Relaxed structures: Cs2GdAgCl6

In Cs2GdAgCl6, every Gd atom was replaced by Y, In or Au. Each began in the structure of Cs2GdAgCl6, and the atoms and the lattice relaxed within its symmetry.

Cs2GdAgCl6 (Fm-3m), spin-polarized, relaxed in PBEsol (VASP):
{"group": "Fm-3m", "cell": {"a": 10.615}, "sites": [["Ag", "4b", 0, 0, 0.5], ["Cl", "24e", 0, 0, 0.2481], ["Cs", "8c", 0.25, 0.25, 0.25], ["Gd", "4a", 0, 0, 0]]}

Cs2AuAgCl6 (Fm-3m), unstable to distortion according to a learned potential, relaxed in PBEsol (VASP):
{"group": "Fm-3m", "cell": {"a": 10.157}, "sites": [["Ag", "4b", 0, 0, 0.5], ["Au", "4a", 0, 0, 0], ["Cl", "24e", 0, 0, 0.2477], ["Cs", "8c", 0.25, 0.25, 0.25]]}

Cs2InAgCl6 (Fm-3m), held on the lattice of Cs2GdAgCl6, relaxed in PBEsol (VASP):
{"group": "Fm-3m", "cell": {"a": 10.615}, "sites": [["Ag", "4b", 0, 0, 0.5], ["Cl", "24e", 0, 0, 0.2414], ["Cs", "8c", 0.25, 0.25, 0.25], ["In", "4a", 0, 0, 0]]}
